Relaxed structures: TiAuIn2

In TiAuIn2, one In atom in 16 was replaced by Zn, Ag or Cd. All runs used one cell of 32 atoms, in which the atoms and the lattice relaxed.

TiAuIn2 (P4/mmm), relaxed in HSEsol:
{"group": "P4/mmm", "cell": {"a": 4.273, "c": 4.055}, "sites": [["Au", "1c", 0.5, 0.5, 0], ["In", "2e", 0, 0.5, 0.5], ["Ti", "1a", 0, 0, 0]]}

Zn substituting for In in TiAuIn2 (P4/mmm), 1 in 16, relaxed in r2SCAN:
{"group": "Immm", "cell": {"a": 8.588, "b": 8.598, "c": 16.392}, "sites": [["Au", "8m", 0.2395, 0, 0.1233], ["Au", "8m", 0.2479, 0.5, 0.1243], ["In", "2b", 0, 0.5, 0.5], ["In", "2c", 0, 0, 0.5], ["In", "2d", 0, 0.5, 0], ["In", "4i", 0, 0, 0.2519], ["In", "4j", 0, 0.5, 0.2522], ["In", "8k", 0.25, 0.25, 0.25], ["In", "8n", 0.2442, 0.2433, 0], ["Ti", "8l", 0, 0.248, 0.125], ["Ti", "8l", 0, 0.2504, 0.376], ["Zn", "2a", 0, 0, 0]]}

Zn substituting for In in TiAuIn2 (P4/mmm), 1 in 16, relaxed in PBEsol:
{"group": "Immm", "cell": {"a": 8.524, "b": 8.541, "c": 16.259}, "sites": [["Au", "8m", 0.2397, 0, 0.1233], ["Au", "8m", 0.2481, 0.5, 0.1243], ["In", "2b", 0, 0.5, 0.5], ["In", "2c", 0, 0, 0.5], ["In", "2d", 0, 0.5, 0], ["In", "4i", 0, 0, 0.2518], ["In", "4j", 0, 0.5, 0.2522], ["In", "8k", 0.25, 0.25, 0.25], ["In", "8n", 0.2443, 0.2435, 0], ["Ti", "8l", 0, 0.2483, 0.125], ["Ti", "8l", 0, 0.2504, 0.376], ["Zn", "2a", 0, 0, 0]]}

Zn substituting for In in TiAuIn2 (P4/mmm), 1 in 16, relaxed in HSE06:
{"group": "Immm", "cell": {"a": 8.57, "b": 8.598, "c": 16.419}, "sites": [["Au", "8m", 0.2402, 0, 0.1235], ["Au", "8m", 0.2476, 0.5, 0.1244], ["In", "2b", 0, 0.5, 0.5], ["In", "2c", 0, 0, 0.5], ["In", "2d", 0, 0.5, 0], ["In", "4i", 0, 0, 0.2521], ["In", "4j", 0, 0.5, 0.2531], ["In", "8k", 0.25, 0.25, 0.25], ["In", "8n", 0.2434, 0.2435, 0], ["Ti", "8l", 0, 0.2491, 0.1255], ["Ti", "8l", 0, 0.2501, 0.3763], ["Zn", "2a", 0, 0, 0]]}

Ag substituting for In in TiAuIn2 (P4/mmm), 1 in 16, relaxed in r2SCAN:
{"group": "Immm", "cell": {"a": 8.584, "b": 8.602, "c": 16.475}, "sites": [["Ag", "2a", 0, 0, 0], ["Au", "8m", 0.2447, 0, 0.125], ["Au", "8m", 0.2498, 0.5, 0.1241], ["In", "2b", 0, 0.5, 0.5], ["In", "2c", 0, 0, 0.5], ["In", "2d", 0, 0.5, 0], ["In", "4i", 0, 0, 0.2504], ["In", "4j", 0, 0.5, 0.2529], ["In", "8k", 0.25, 0.25, 0.25], ["In", "8n", 0.2422, 0.2418, 0], ["Ti", "8l", 0, 0.2494, 0.3761], ["Ti", "8l", 0, 0.2533, 0.1271]]}

Ag substituting for In in TiAuIn2 (P4/mmm), 1 in 16, relaxed in PBEsol:
{"group": "Immm", "cell": {"a": 8.523, "b": 8.545, "c": 16.332}, "sites": [["Ag", "2d", 0, 0.5, 0], ["Au", "8m", 0.244, 0.5, 0.1249], ["Au", "8m", 0.2494, 0, 0.1239], ["In", "2a", 0, 0, 0], ["In", "2b", 0, 0.5, 0.5], ["In", "2c", 0, 0, 0.5], ["In", "4i", 0, 0, 0.2528], ["In", "4j", 0, 0.5, 0.2507], ["In", "8k", 0.25, 0.25, 0.25], ["In", "8n", 0.2423, 0.2581, 0], ["Ti", "8l", 0, 0.2472, 0.1271], ["Ti", "8l", 0, 0.2505, 0.376]]}

Ag substituting for In in TiAuIn2 (P4/mmm), 1 in 16, relaxed in HSE06:
{"group": "Immm", "cell": {"a": 8.558, "b": 8.598, "c": 16.52}, "sites": [["Ag", "2d", 0, 0.5, 0], ["Au", "8m", 0.246, 0.5, 0.1252], ["Au", "8m", 0.2498, 0, 0.1241], ["In", "2a", 0, 0, 0], ["In", "2b", 0, 0.5, 0.5], ["In", "2c", 0, 0, 0.5], ["In", "4i", 0, 0, 0.2532], ["In", "4j", 0, 0.5, 0.2507], ["In", "8k", 0.25, 0.25, 0.25], ["In", "8n", 0.2411, 0.2583, 0], ["Ti", "8l", 0, 0.2466, 0.1274], ["Ti", "8l", 0, 0.2505, 0.3765]]}

Cd substituting for In in TiAuIn2 (P4/mmm), 1 in 16, relaxed in r2SCAN:
{"group": "Immm", "cell": {"a": 8.611, "b": 8.638, "c": 16.427}, "sites": [["Au", "8m", 0.2466, 0, 0.1248], ["Au", "8m", 0.2499, 0.5, 0.1247], ["Cd", "2a", 0, 0, 0], ["In", "2b", 0, 0.5, 0.5], ["In", "2c", 0, 0, 0.5], ["In", "2d", 0, 0.5, 0], ["In", "4i", 0, 0, 0.2499], ["In", "4j", 0, 0.5, 0.2521], ["In", "8k", 0.25, 0.25, 0.25], ["In", "8n", 0.2463, 0.2466, 0], ["Ti", "8l", 0, 0.2497, 0.3756], ["Ti", "8l", 0, 0.2534, 0.1264]]}

Cd substituting for In in TiAuIn2 (P4/mmm), 1 in 16, relaxed in PBEsol:
{"group": "Immm", "cell": {"a": 8.548, "b": 8.576, "c": 16.294}, "sites": [["Au", "8m", 0.2465, 0, 0.1248], ["Au", "8m", 0.2498, 0.5, 0.1246], ["Cd", "2a", 0, 0, 0], ["In", "2b", 0, 0.5, 0.5], ["In", "2c", 0, 0, 0.5], ["In", "2d", 0, 0.5, 0], ["In", "4i", 0, 0, 0.25], ["In", "4j", 0, 0.5, 0.2519], ["In", "8k", 0.25, 0.25, 0.25], ["In", "8n", 0.2464, 0.2466, 0], ["Ti", "8l", 0, 0.2496, 0.3755], ["Ti", "8l", 0, 0.253, 0.1264]]}

Cd substituting for In in TiAuIn2 (P4/mmm), 1 in 16, relaxed in HSE06:
{"group": "Immm", "cell": {"a": 8.594, "b": 8.636, "c": 16.449}, "sites": [["Au", "8m", 0.2471, 0.5, 0.1249], ["Au", "8m", 0.2499, 0, 0.1247], ["Cd", "2d", 0, 0.5, 0], ["In", "2a", 0, 0, 0], ["In", "2b", 0, 0.5, 0.5], ["In", "2c", 0, 0, 0.5], ["In", "4i", 0, 0, 0.2524], ["In", "4j", 0, 0.5, 0.2501], ["In", "8k", 0.25, 0.25, 0.25], ["In", "8n", 0.2457, 0.2533, 0], ["Ti", "8l", 0, 0.2463, 0.1267], ["Ti", "8l", 0, 0.2503, 0.3759]]}

Cd substituting for In in TiAuIn2 (P4/mmm), 1 in 16, relaxed in HSEsol:
{"group": "Immm", "cell": {"a": 8.5, "b": 8.539, "c": 16.282}, "sites": [["Au", "8m", 0.247, 0.5, 0.1249], ["Au", "8m", 0.2499, 0, 0.1247], ["Cd", "2d", 0, 0.5, 0], ["In", "2a", 0, 0, 0], ["In", "2b", 0, 0.5, 0.5], ["In", "2c", 0, 0, 0.5], ["In", "4i", 0, 0, 0.2522], ["In", "4j", 0, 0.5, 0.2501], ["In", "8k", 0.25, 0.25, 0.25], ["In", "8n", 0.2458, 0.2534, 0], ["Ti", "8l", 0, 0.2467, 0.1266], ["Ti", "8l", 0, 0.2502, 0.3758]]}
